Crystal record: YNbSe4 (I41/a)

YNbSe4 was modelled from YVO4 (I41/a) by replacing O by Se, then replacing V by Nb.

r2SCAN: meta-GGA DFT (VASP), gave the structure
HSE06: hybrid DFT (VASP), at the r2SCAN geometry
PBEsol: plane-wave DFT (GPAW), relaxed for itself

Computing times, on virtual CPUs of a shared AMD EPYC server
Method | k-points | One run
r2SCAN (VASP) | 4×4×4 | not given
PBEsol (GPAW) | 4×4×4 | 3.1 min on 2 CPUs
revTPSS (VASP) | 4×4×4 | not given
TM (VASP) | 4×4×4 | not given
HSE06 (VASP) | 3×3×3 | not given
CAM-B3LYP (VASP) | 3×3×3 | not given
One run is the wall time to compute the 12-atom cell from scratch, at fixed geometry with those k-points, plus any analysis of its bands, orbitals and charges, which differs between methods.

A machine-learned potential finds that this structure, once disturbed, distorts and gains at least 76 meV per atom.

Property | Method and value
Band gap (eV) | r2SCAN gives 0.70, HSE06 gives 1.14, PBEsol gives 0.34
Formation energy (eV/atom) | r2SCAN gives −1.218, PBEsol gives −0.986
Volume per atom (Å³) | r2SCAN gives 26.48, PBEsol gives 25.32
Harmonic-mean electron mass (m_e) | r2SCAN gives 1.053, PBEsol gives 1.056
Harmonic-mean hole mass (m_e) | r2SCAN gives 0.84

In r2SCAN the gap is direct; the valence edge is mainly Se p; the conduction edge is mainly Nb d. CAM-B3LYP typically makes a semiconductor's gap 2.5 eV too wide. The hybrid CAM-B3LYP in the program VASP disagrees on the band gap, giving 3.73 eV. Local-orbital vdW-DF in the program SIESTA disagrees on the volume per atom, giving 28.44 Å³.

At 0 K, r2SCAN finds it unstable against strain.

{"space_group": "I41/a (No. 88, origin choice 1)", "abc_angstrom": [6.593, 6.593, 14.621], "angles": [90, 90, 90], "sites": [["Se", "16f", 0.2267, 0.3398, 0.0837], ["Nb", "4b", 0, 0, 0.5], ["Y", "4a", 0, 0, 0]]}

Y has 8 Se at 2.96 to 3.04 Å; Nb has 4 Se at 2.42 Å.